Computed properties of Hg4S3Te (Pm)

This crystal was built from Cd4S3Te (Pm; itself made from Cd2SeTe by substitution) by replacing Cd by Hg.

The geometry is from PBEsol (420 eV cutoff) under symmetry constraints. Values from the machine-learned potential PET-OMat-S and r2SCAN follow a separate relaxation.

Computing times, on virtual CPUs of a shared AMD EPYC server
Method | k-points | One run
PBEsol | 4×6×4 | 64 s on 1 CPU
r2SCAN | 4×6×4 | 73 s on 1 CPU
PET-OMat-S | n/a | under 1 s on 1 CPU
One run is the wall time to compute the 8-atom cell from scratch, at fixed geometry with those k-points, plus any analysis of its bands, orbitals and charges, which differs between methods.

The formation energy's elemental references include the S8 molecule.

The crystal is monoclinic (Pm). Its primitive cell in JSON:
{"lattice_angstrom": [[6.9833, 0.0, 0.0103], [0.0, 4.2616, 0.0], [0.011, 0.0, 7.3868]], "species": ["S", "S", "S", "Hg", "Hg", "Hg", "Hg", "Te"], "fractional": [[0.8807, 0.5, 0.8424], [0.3766, 0.0, 0.9945], [0.8746, 0.0, 0.3264], [0.5161, 0.5, 0.8529], [0.0091, 0.0, 0.0003], [0.5115, 0.0, 0.3099], [0.9674, 0.5, 0.5021], [0.368, 0.5, 0.5047]]}

Formation energy (eV/atom): PBEsol gives −0.159, PET-OMat-S gives −0.111, r2SCAN gives −0.192
Volume per atom (Å³): PBEsol gives 27.48, PET-OMat-S gives 29.35, r2SCAN gives 28.26
Bulk modulus (GPa): PBEsol gives 53, PET-OMat-S gives 44
Shear modulus (GPa): PBEsol gives 12, PET-OMat-S gives 11

It has no band gap in PBEsol.

At 0 K, PBEsol finds no imaginary vibration at the zone centre, though r2SCAN finds a vibration that is very soft or unstable.